Y2AuO2 (I4/mmm)

The starting structure is a calculated one from the Alexandria database (agm002938331).

Structure relaxed by r2SCAN in our DFT code. Relaxed separately: PBEsol (our DFT code).

Computing times, on virtual CPUs of a shared AMD EPYC server
Method | k-points | One run
r2SCAN (our DFT code) | 10×10×10 | 39 s on 1 CPU
PBEsol (our DFT code) | 10×10×10 | 28 s on 1 CPU
r2SCAN+rVV10 (VASP) | 10×10×10 | not given
OFR2 (VASP) | 10×10×10 | not given
HSE06 (our DFT code) | 8×8×8 | 36 s on 4 CPUs
One run is the wall time to compute the 5-atom cell from scratch, at fixed geometry with those k-points, plus any analysis of its bands, orbitals and charges, which differs between methods.

The plasma energy is the unscreened one, from the bands' slopes on the Fermi surface, which was sampled on a fine grid of its own, and not on the k-mesh. It is not the plasmon's energy, which is shifted by transitions between bands. Among metals that have been measured, Drude fits to optical data mostly come within 10% of such values for simple and noble metals. They are up to about 40% lower for transition metals and their compounds, and lower still for strongly correlated ones. The mean over directions is a root mean square, and can be far from the value in any one direction: here the values in the basal plane and along c differ more than tenfold. In so anisotropic a metal, the value for the direction that conducts least is rough, and can be off twofold or more. Spin-orbit coupling can matter with Au: in tests on metals with 5d elements, it lowered the plasma energy by 5% typically and 17% at most. The resistivity is only the part that phonons cause in a perfect, ordered crystal, by the Boltzmann equation with harmonic phonons and no thermal expansion. In tests, half of 74 compounds measured 1.1 to 2 times r2SCAN's value, or 1.2 to 2.1 times PBEsol's, in part from their defects. A quarter measured more, carbides often several times as much, and a few about a third less than was computed. Oxides are less sure: in IrO₂, both functionals give only about a quarter of a clean crystal's value. Spin-orbit coupling is left out, and can matter with Au: in tests with Ta, W, Re, Ir and Pt, leaving it out put the resistivity 4 to 36% low. The mean over directions is the inverse of the mean conductivity, and is near a polycrystal's value.

The crystal is tetragonal (I4/mmm). Its primitive cell in extended XYZ format, in Å:
5
Lattice="-3.8656 0 0 0 3.8656 0 1.9328 -1.9328 -5.9487" pbc="T T T"
O -1.933 0 -2.974
O 0 1.933 -2.974
Y -1.933 1.933 -1.874
Y 0 0 -4.075
Au 0 0 0

At 0 K, r2SCAN finds no imaginary vibration in a supercell of 320 atoms, though the machine-learned potential MACE-MPA-0 finds a vibration that is very soft or unstable.

Method | Formation energy (eV/atom) | Volume per atom (Å³) | Resistivity from phonons at 300 K (mean over directions), in μΩ cm | Drude plasma energy (mean over directions), in eV
r2SCAN | −2.859 | 17.78 | 20.9 | 4.19
PBEsol | −2.664 | 17.31 | 19.8 | 4.09

It has no band gap in r2SCAN. It has none in HSE06 either.